Crystal record: Ta3Nb5N8 (Pm)

The starting structure is that of NbN (P6_3/mmc), with 3/8 of the Nb replaced by Ta in one ordered arrangement.

We optimised the atoms and lattice with plane-wave PBEsol, keeping the symmetry. For comparison we relaxed it with the machine-learned potential PET-OMAD-S.

Computing times, on virtual CPUs of a shared Intel Xeon (Granite Rapids) server
Method | k-points | One run
PBEsol | 6×5×5 | 3 min on 1 CPU
r2SCAN | 6×5×5 | 6 min on 2 CPUs
PET-OMAD-S | n/a | under 1 s on 1 CPU
One run is the wall time to compute the 16-atom cell from scratch, at fixed geometry with those k-points, plus any analysis of its bands, orbitals and charges, which differs between methods.

The density of states is a broadened average over interpolated bands, and can be 20% or more from the value at the Fermi level itself. The k-mesh alone can make changes of about 3% in the density of states, so its trend here is hardly resolved.

The crystal is monoclinic (Pm). Its primitive cell in extended XYZ format, in Å:
16
Lattice="5.1117 0 -0.0004 0 5.5295 0 -0.0004 0 5.9105" pbc="T T T"
N 5.108 1.379 0.022
N 5.108 4.15 0.022
N 2.551 1.386 1.489
N 2.551 4.143 1.489
N 0.015 1.386 2.933
N 0.015 4.144 2.933
N 2.55 1.386 4.421
N 2.55 4.143 4.421
Nb 3.411 0 2.959
Nb 4.261 2.765 4.434
Nb 0.851 0 4.435
Nb 1.7 2.765 5.907
Nb 3.397 0 5.907
Ta 4.258 2.765 1.476
Ta 0.856 0 1.475
Ta 1.71 2.765 2.958

Property | PBEsol | PET-OMAD-S
Formation energy (eV/atom) | −1.298 | −1.320
Volume per atom (Å³) | 10.44 | 10.44
Bulk modulus (GPa) | n/a | 302
Density of states within 0.4 eV of E_F (states/eV per atom) | 0.20 | n/a

It has no band gap in PBEsol, and the states at the Fermi level are mainly Nb d and Ta d.

At 0 K, PET-OMAD-S finds no imaginary vibration in a supercell of 32 atoms.